Tetragonal Ba2YCuO6 from first principles

Ba2YCuO6 was modelled from Ba2YAuO6 (Fm-3m) by rearranging the Y and Au atoms into a pattern of space group P4/mmm, then replacing Au by Cu.

How was it computed?
We optimised the atoms and lattice with plane-wave r2SCAN, keeping the symmetry. For comparison we relaxed it with the hybrid HSE06 and PBEsol.

Computing times, on virtual CPUs of a shared AMD EPYC server
Method | k-points | One run
r2SCAN | 8×8×4 | 2.3 min on 1 CPU
PBEsol | 8×8×4 | 65 s on 1 CPU
r2SCAN+D3(BJ)-ATM | 8×8×4 | 91 s on 2 CPUs
HSE06 | 8×8×4 | 72 s on 8 CPUs
PBEsol+DMFT (w2dynamics) | 8×8×4 | not given
One run is the wall time to compute the 10-atom cell from scratch, at fixed geometry with those k-points, plus any analysis of its bands, orbitals and charges, which differs between methods. DMFT's k-points and times are for primitive cells, which can have fewer atoms, and one run covers its bands and all the iterations of its loop.

A machine-learned potential finds that this structure, once disturbed, distorts and gains at least 30 meV per atom. HSE06 tends to make a metal's bands too wide and its moments too large, so a GGA is often nearer to measurement. The spins were started parallel, and another order may lie lower.

What does the calculation predict?
Property | r2SCAN | HSE06 | PBEsol
Formation energy (eV/atom) | −2.198 | n/a | −2.059
Spin moment per atom (μB) | 0.13 | 0.20 | 0.13
Volume per atom (Å³) | 14.68 | n/a | 14.39
Bulk modulus (GPa) | 109 | n/a | 108

It has no band gap in r2SCAN, and the states at the Fermi level are mainly O p. It has none in HSE06 either. Dynamical mean-field theory (PBEsol+DMFT in w2dynamics; U = 9.4 eV and J = 0.98 eV on Cu d; a static U of 8 eV on O p) describes the paramagnet at 600 K. Such results depend on U and J, and some true Mott insulators stay metals. The paramagnet is a Fermi liquid. It has a mass enhancement of 1.0 and no large unscreened d moment.

What is known of its stability?
At 0 K, PBEsol finds it unstable, with imaginary vibration at the zone centre (down to 57i cm⁻¹).

Where are the atoms?
The crystal is tetragonal (P4/mmm). Its primitive cell in JSON:
{"lattice_angstrom": [[0.0, -4.2533, 0.0], [0.0, 0.0, 4.2533], [-8.1172, 0.0, 0.0]], "species": ["O", "O", "O", "O", "O", "O", "Y", "Cu", "Ba", "Ba"], "fractional": [[0.0, 0.0, 0.7092], [0.0, 0.0, 0.2675], [0.5, 0.0, 0.4883], [0.5, 0.0, 0.9883], [0.0, 0.5, 0.4883], [0.0, 0.5, 0.9883], [0.0, 0.0, 0.9883], [0.0, 0.0, 0.4883], [0.5, 0.5, 0.7196], [0.5, 0.5, 0.2571]]}